Crystal record: V3O4Se2 (P3m1)

V3O4Se2 was built from V3S4Se2 (P3m1) by replacing S by O.

We optimised the atoms and lattice with plane-wave rVV10 in the DFT code, keeping the symmetry. For comparison we relaxed it with the hybrid HSE06+D3(BJ) and r2SCAN+D3(BJ).

Computing times, on virtual CPUs of a shared Intel Xeon server
Method | k-points | One run
rVV10 | 12×12×2 | 1.7 min on 2 CPUs
r2SCAN+D3(BJ) | 12×12×2 | 2.9 min on 1 CPU
HSE06+D3(BJ) | 11×11×2 | 94 s on 16 CPUs
PBEsol+DMFT (w2dynamics) | 14×14×2 | not given
One run is the wall time to compute the 9-atom cell from scratch, at fixed geometry with those k-points, plus any analysis of its bands, orbitals and charges, which differs between methods. DMFT's k-points and times are for primitive cells, which can have fewer atoms, and one run covers its bands and all the iterations of its loop.

HSE06+D3(BJ): In tests on layered crystals, this functional made a layer's own lattice about 1% too small, and put the layers about 3% too close. HSE06+D3(BJ) tends to make a metal's bands too wide and its moments too large, so a GGA is often nearer to measurement. The density of states is a broadened average over interpolated bands, and can be 20% or more from the value at the Fermi level itself. The spins were started parallel, and another order may lie lower. The geometry comes from the rVV10 functional, which tends to make lattice constants too large, by up to about 3%.

Method | Formation energy (eV/atom) | Spin moment per atom (μB) | Volume per atom (Å³) | Density of states at E_F (states/eV per atom)
rVV10 | −1.512 | 0.13 | 13.08 | 0.73
HSE06+D3(BJ) | n/a | 0.38 | n/a | 0.10
r2SCAN+D3(BJ) | n/a | 0.33 | n/a | 0.45

It has no band gap in rVV10, and the states at the Fermi level are mainly V d. It has none in HSE06+D3(BJ) either. Dynamical mean-field theory (PBEsol+DMFT in w2dynamics; U = 5.8 eV and J = 0.64 eV on V d; a static U of 8 eV on O p and 3 eV on Se p) describes the paramagnet at 600 K. Such results depend on U and J, and some true Mott insulators stay metals. The paramagnet is a metal whose quasiparticles are damped, so its mass enhancement is rough. It has a mass enhancement of 1.7 and no large unscreened d moment.

The crystal is trigonal (P3m1). Its primitive cell in JSON:
{"lattice_angstrom": [[2.8669, 0.0, 0.0], [-1.4335, 2.4828, 0.0], [0.0, 0.0, 16.5405]], "species": ["O", "O", "O", "O", "V", "V", "V", "Se", "Se"], "fractional": [[0.0, 0.0, 0.587], [0.0, 0.0, 0.7235], [0.3333, 0.6667, 0.3001], [0.3333, 0.6667, 0.4366], [0.0, 0.0, 0.0026], [0.0, 0.0, 0.3698], [0.3333, 0.6667, 0.6534], [0.3333, 0.6667, 0.117], [0.3333, 0.6667, 0.8883]]}